Relaxed structures: Cs2Al2SO3

Biaxial strain was applied to Cs2Al2SO3 in the (0001) plane. Positive strain is tensile. Indices refer to the conventional cell of the ordered crystal (R-3m). The atoms and the rest of the lattice relaxed, so that the only stress is the imposed one.

Cs2Al2SO3 (R-3m), -0.75% biaxial strain in the (0001) plane, relaxed in PBE (VASP):
{"group": "R-3m", "cell": {"a": 5.795, "c": 17.106}, "sites": [["Al", "6c", 0, 0, 0.1386], ["Cs", "6c", 0, 0, 0.3913], ["O", "9d", 0, 0.5, 0.5], ["S", "3a", 0, 0, 0]]}

Cs2Al2SO3 (R-3m), +0.75% biaxial strain in the (0001) plane, relaxed in PBE (VASP):
{"group": "R-3m", "cell": {"a": 5.882, "c": 16.967}, "sites": [["Al", "6c", 0, 0, 0.1395], ["Cs", "6c", 0, 0, 0.3901], ["O", "9d", 0, 0.5, 0.5], ["S", "3a", 0, 0, 0]]}

Cs2Al2SO3 (R-3m), +1.5% biaxial strain in the (0001) plane, relaxed in PBE (VASP):
{"group": "R-3m", "cell": {"a": 5.926, "c": 16.895}, "sites": [["Al", "6c", 0, 0, 0.1399], ["Cs", "6c", 0, 0, 0.3893], ["O", "9d", 0, 0.5, 0.5], ["S", "3a", 0, 0, 0]]}

Cs2Al2SO3 (R-3m), +1.5% biaxial strain in the (0001) plane, other dimensions held, relaxed in PBE (VASP):
{"group": "R-3m", "cell": {"a": 5.926, "c": 17.035}, "sites": [["Al", "6c", 0, 0, 0.1399], ["Cs", "6c", 0, 0, 0.39], ["O", "9d", 0, 0.5, 0.5], ["S", "3a", 0, 0, 0]]}
